Crystal record: MgS2C2O6F6 (R-3)

The starting structure is a calculated one from the Materials Cloud three-dimensional crystals database, as copied in the data set Massive Atomic Diversity.

How was it computed?
The geometry is from HSE06+D3 (VASP, 520 eV cutoff) under symmetry constraints. Values from r2SCAN+D3(BJ) (our DFT code) follow a separate relaxation.

Computing times, on virtual CPUs of a shared AMD EPYC server
Method | k-points | One run
HSE06+D3 (VASP) | 3×3×3 | not given
r2SCAN+D3(BJ) (our DFT code) | 5×5×5 | 40 s on 1 CPU
LAK (VASP) | 5×5×5 | not given
TASK (VASP) | 5×5×5 | not given
One run is the wall time to compute the 17-atom cell from scratch, at fixed geometry with those k-points, plus any analysis of its bands, orbitals and charges, which differs between methods. Semilocal runs correct the energies, forces and stresses of HSE06+D3 (VASP) for a coarse k-mesh, and a single run's time leaves them out.

The formation energy's elemental references include diamond-cubic C and the S8 molecule. HSE06+D3 (VASP): In tests on layered crystals, this functional mostly had a layer's own lattice within 1%, but put the layers 2 to 3% too far apart. The HSE06+D3 k-mesh is coarse, which can put its gap about 0.05 eV off.

Where are the atoms?
The crystal is trigonal (R-3). Its primitive cell in extended XYZ format, in Å:
17
Lattice="2.5097 4.347 0 -2.5097 4.347 0 0 -2.898 10.2351" pbc="T T T"
C 0 5.796 3.399
C 0 0 6.836
O -0.467 -1.311 9.019
O 0.467 7.107 1.216
O -0.902 1.06 9.019
O 0.902 4.736 1.216
O 1.369 0.251 9.019
O -1.369 5.545 1.216
F -1.265 1.6 3.845
F 1.265 4.196 6.39
F -0.491 4.642 3.845
F 0.491 1.154 6.39
F 1.756 2.452 3.845
F -1.756 3.344 6.39
Mg 0 0 0
S 0 5.796 1.567
S 0 0 8.668

What is known of its stability?
At 0 K, rVV10 in our DFT code finds no imaginary vibration at the zone centre.

What does the calculation predict?
Property | HSE06+D3 | r2SCAN+D3(BJ)
Band gap (eV) | 9.06 | 7.75
Formation energy (eV/atom) | n/a | −1.809
Volume per atom (Å³) | 13.14 | 12.89

What has been measured?
The measured lattice constant a is 5.0494 Å (Dinnebier et al., 2006; one of 2 reports), while HSE06+D3 gives 5.019 Å. The measured lattice constant c is 31.033 Å (Dinnebier et al., 2006; one of 2 reports), while HSE06+D3 gives 30.705 Å. The measured volume per atom is 13.44 Å³ (Dinnebier et al., 2006; one of 2 reports), while HSE06+D3 gives 13.14 Å³.